Computed properties of Ta5W6Mo (Immm)

The starting structure is a calculated one from the Alexandria database (agm006110766).

How was it computed?
We optimised the atoms and lattice with plane-wave r2SCAN in our DFT code, keeping the symmetry. We then ran the hybrid HSE06 (our DFT code) on the result. For comparison we relaxed it with PBEsol (our DFT code) and the machine-learned potential SevenNet-0.

Computing times, on virtual CPUs of a shared AMD EPYC server
Method | k-points | One run
r2SCAN (our DFT code) | 8×8×8 | 2 min on 2 CPUs
r2SCAN (VASP) | 8×8×8 | not given
PBEsol (our DFT code) | 8×8×8 | 98 s on 1 CPU
HSE06 (our DFT code) | 8×8×8 | 92 s on 16 CPUs
HSEsol (our DFT code) | 8×8×8 | 81 s on 16 CPUs
SevenNet-0 | n/a | under 1 s on 1 CPU
One run is the wall time to compute the 12-atom cell from scratch, at fixed geometry with those k-points, plus any analysis of its bands, orbitals and charges, which differs between methods.

HSE06 tends to make a metal's bands too wide and its moments too large, so a GGA is often nearer to measurement. The density of states is a broadened average over interpolated bands, and can be 20% or more from the value at the Fermi level itself.

Where are the atoms?
Orthorhombic, Immm (No. 71), with a = 4.551 Å, b = 6.428 Å, c = 13.617 Å
Mo 2d (0, 1/2, 0)
Ta 2a (0, 0, 0), 4i (0, 0, 0.3328), 4j (1/2, 0, 0.1663)
W 4h (0, 0.246, 1/2), 8l (0, 0.252, 0.1651)

What is known of its stability?
At 0 K, PBEsol finds no imaginary vibration at the zone centre.

What does the calculation predict?
Property | r2SCAN | HSE06 | PBEsol | SevenNet-0
Formation energy (eV/atom) | −0.096 | n/a | −0.100 | −0.199
Volume per atom (Å³) | 16.60 | n/a | 16.32 | 16.91
Bulk modulus (GPa) | n/a | n/a | 271 | 262
Density of states within 0.4 eV of E_F (states/eV per atom) | 0.62 | 0.55 | 0.60 | n/a
Shear modulus (GPa) | n/a | n/a | 101 | 46
Debye temperature from elasticity (K) | n/a | n/a | 313 | 215
Highest phonon at Γ (cm⁻¹) | n/a | n/a | 229 | 171

It has no band gap in r2SCAN, and the states at the Fermi level are mainly W d and Ta d. It has none in HSE06 or HSEsol either.